Crystal record: Cd4Hg4SSeTe6 (Pmm2)

This crystal was derived from Cd8SSeTe6 (Pmm2; itself made from Cd4SeTe3 by substitution) by replacing 50% of the Cd by Hg in an ordered pattern.

VASP relaxed the cell in r2SCAN, with PBE PAW potentials (S, Se, Cd, Te, Hg), a 450 eV cutoff, Gaussian smearing of 0.02 eV. That geometry also served for the hybrid HSEsol (VASP). A copy was also relaxed with PBE (Quantum ESPRESSO).

Computing times, on virtual CPUs of a shared server
Method | k-points | One run
r2SCAN (VASP) | 3×3×4 | not given
r2SCAN (GPAW) | 3×3×4 | 28 min on 8 CPUs
PBE (Quantum ESPRESSO) | 3×3×4 | not given
mBJ (VASP) | 3×3×4 | not given
HSEsol (VASP) | 2×2×2 | not given
One run is the wall time to compute the 16-atom cell from scratch, at fixed geometry with those k-points, plus any analysis of its bands, orbitals and charges, which differs between methods.

Spin-orbit coupling is left out of the properties listed below, though the crystal holds Hg and Te. The formation energy's elemental references include the S8 molecule.

data_Cd4Hg4SSeTe6
_symmetry_space_group_name_H-M 'Pmm2'
_symmetry_Int_Tables_number 25
_cell_length_a 9.131
_cell_length_b 9.139
_cell_length_c 6.386
_cell_angle_alpha 90
_cell_angle_beta 90
_cell_angle_gamma 90
loop_
_atom_site_label
_atom_site_fract_x
_atom_site_fract_y
_atom_site_fract_z
S1 0.5 0 0.7483
Se1 0 0 0.7496
Hg1 0.2566 0 0.9737
Cd1 0 0.2368 0.5068
Hg2 0.252 0.5 0.0076
Cd2 0.5 0.2299 0.5172
Te1 0.2524 0.2418 0.2506
Te2 0 0.5 0.7466
Te3 0.5 0.5 0.7427

Band gap (eV): r2SCAN gives 0.13, HSEsol gives 0.40, PBE gives 0.00
Formation energy (eV/atom): r2SCAN gives −0.390, PBE gives −0.308
Volume per atom (Å³): r2SCAN gives 33.30, PBE gives 34.51

The r2SCAN gap is so narrow that the bands may be crossed or inverted. mBJ in the program VASP disagrees on the band gap, giving 0.69 eV.

At 0 K, the machine-learned potential MACE-MPA-0+D3(BJ) finds no imaginary vibration in a supercell of 32 atoms. Its r2SCAN energy of mixing from Cd8SSeTe6 and Hg8SSeTe6 in the Pmm2 structure is +4 meV/atom.